Relaxed structures: FeAl

The amount of Hg in FeAl was varied, by putting it in place of one Al atom in cells of 32, 16 and 8 atoms. In each cell the atoms and the lattice relaxed.

FeAl (Pm-3m), spin-polarized, relaxed in LDA (GPAW):
{"group": "Pm-3m", "cell": {"a": 2.822}, "sites": [["Al", "1b", 0.5, 0.5, 0.5], ["Fe", "1a", 0, 0, 0]]}

FeAl (Pm-3m), spin-polarized, relaxed in MS0 (VASP):
{"group": "Pm-3m", "cell": {"a": 2.844}, "sites": [["Al", "1b", 0.5, 0.5, 0.5], ["Fe", "1a", 0, 0, 0]]}

FeAl (Pm-3m), spin-polarized, relaxed in vdW-DF (SIESTA):
{"group": "Pm-3m", "cell": {"a": 2.908}, "sites": [["Al", "1b", 0.5, 0.5, 0.5], ["Fe", "1a", 0, 0, 0]]}

Hg substituting for Al in FeAl (Pm-3m), 6.25% Hg, spin-polarized, relaxed in r2SCAN (VASP) (doubtful: the cells may be in different spin or electronic states, so their differences needn't come from the stated change):
{"group": "Fm-3m", "cell": {"a": 11.804}, "sites": [["Al", "4a", 0, 0, 0], ["Al", "8c", 0.25, 0.25, 0.25], ["Al", "24d", 0, 0.25, 0.25], ["Al", "24e", 0, 0, 0.2541], ["Fe", "32f", 0.1268, 0.1268, 0.1268], ["Fe", "32f", 0.1299, 0.1299, 0.3701], ["Hg", "4b", 0, 0, 0.5]]}

Hg substituting for Al in FeAl (Pm-3m), 6.25% Hg, spin-polarized, relaxed in PBEsol (VASP):
{"group": "Fm-3m", "cell": {"a": 11.462}, "sites": [["Al", "4a", 0, 0, 0], ["Al", "8c", 0.25, 0.25, 0.25], ["Al", "24d", 0, 0.25, 0.25], ["Al", "24e", 0, 0, 0.2464], ["Fe", "32f", 0.126, 0.126, 0.126], ["Fe", "32f", 0.1277, 0.1277, 0.3723], ["Hg", "4b", 0, 0, 0.5]]}

Hg substituting for Al in FeAl (Pm-3m), 12.5% Hg, spin-polarized, relaxed in r2SCAN (VASP) (doubtful: the cells may be in different spin or electronic states, so their differences needn't come from the stated change):
{"group": "Pm-3m", "cell": {"a": 5.932}, "sites": [["Al", "1b", 0.5, 0.5, 0.5], ["Al", "3c", 0, 0.5, 0.5], ["Al", "3d", 0, 0, 0.5], ["Fe", "8g", 0.2606, 0.2606, 0.2606], ["Hg", "1a", 0, 0, 0]]}

Hg substituting for Al in FeAl (Pm-3m), 12.5% Hg, spin-polarized, relaxed in PBEsol (VASP):
{"group": "Pm-3m", "cell": {"a": 5.77}, "sites": [["Al", "1b", 0.5, 0.5, 0.5], ["Al", "3c", 0, 0.5, 0.5], ["Al", "3d", 0, 0, 0.5], ["Fe", "8g", 0.2569, 0.2569, 0.2569], ["Hg", "1a", 0, 0, 0]]}

Hg substituting for Al in FeAl (Pm-3m), 12.5% Hg, spin-polarized, relaxed in MS0 (VASP) (doubtful: the cells may be in different spin or electronic states, so their differences needn't come from the stated change):
{"group": "Pm-3m", "cell": {"a": 5.909}, "sites": [["Al", "1b", 0.5, 0.5, 0.5], ["Al", "3c", 0, 0.5, 0.5], ["Al", "3d", 0, 0, 0.5], ["Fe", "8g", 0.2603, 0.2603, 0.2603], ["Hg", "1a", 0, 0, 0]]}

Hg substituting for Al in FeAl (Pm-3m), 25% Hg, spin-polarized, relaxed in r2SCAN (VASP) (doubtful: the cells may be in different spin or electronic states, so their differences needn't come from the stated change):
{"group": "Im-3m", "cell": {"a": 6.023}, "sites": [["Al", "6b", 0, 0, 0.5], ["Fe", "8c", 0.25, 0.25, 0.25], ["Hg", "2a", 0, 0, 0]]}

Hg substituting for Al in FeAl (Pm-3m), 25% Hg, spin-polarized, relaxed in PBEsol (VASP):
{"group": "Im-3m", "cell": {"a": 5.856}, "sites": [["Al", "6b", 0, 0, 0.5], ["Fe", "8c", 0.25, 0.25, 0.25], ["Hg", "2a", 0, 0, 0]]}

Hg substituting for Al in FeAl (Pm-3m), 25% Hg, spin-polarized, relaxed in r2SCAN+rVV10 (VASP) (doubtful: the cells may be in different spin or electronic states, so their differences needn't come from the stated change):
{"group": "Im-3m", "cell": {"a": 6.005}, "sites": [["Al", "6b", 0, 0, 0.5], ["Fe", "8c", 0.25, 0.25, 0.25], ["Hg", "2a", 0, 0, 0]]}

Hg substituting for Al in FeAl (Pm-3m), 25% Hg, spin-polarized, relaxed in MS0 (VASP) (doubtful: the cells may be in different spin or electronic states, so their differences needn't come from the stated change):
{"group": "Im-3m", "cell": {"a": 6.014}, "sites": [["Al", "6b", 0, 0, 0.5], ["Fe", "8c", 0.25, 0.25, 0.25], ["Hg", "2a", 0, 0, 0]]}

Hg substituting for Al in FeAl (Pm-3m), 25% Hg, spin-polarized, relaxed in vdW-DF (SIESTA):
{"group": "Im-3m", "cell": {"a": 6.094}, "sites": [["Al", "6b", 0, 0, 0.5], ["Fe", "8c", 0.25, 0.25, 0.25], ["Hg", "2a", 0, 0, 0]]}
